Relaxed structures: Li3CuO3

In Li3CuO3, every Cu atom was replaced by Ag or Au. Each began in the structure of Li3CuO3, and the atoms and the lattice relaxed within its symmetry.

Li3AuO3 (P42/mnm), relaxed in PBE (VASP):
{"group": "P4_2/mnm", "cell": {"a": 9.208, "c": 3.611}, "sites": [["Au", "4f", 0.1181, 0.8819, 0.5], ["Li", "4f", 0.1668, 0.1668, 0], ["Li", "8i", 0.0925, 0.3594, 0.5], ["O", "4g", 0.1065, 0.1065, 0.5], ["O", "8i", 0.1189, 0.6635, 0.5]]}

Li3AuO3 (P42/mnm), held on the lattice of Li3CuO3, relaxed in PBE (VASP):
{"group": "P4_2/mnm", "cell": {"a": 8.771, "c": 3.611}, "sites": [["Au", "4f", 0.122, 0.878, 0.5], ["Li", "4f", 0.161, 0.161, 0], ["Li", "8i", 0.095, 0.3705, 0.5], ["O", "4g", 0.1105, 0.1105, 0.5], ["O", "8i", 0.1214, 0.651, 0.5]]}
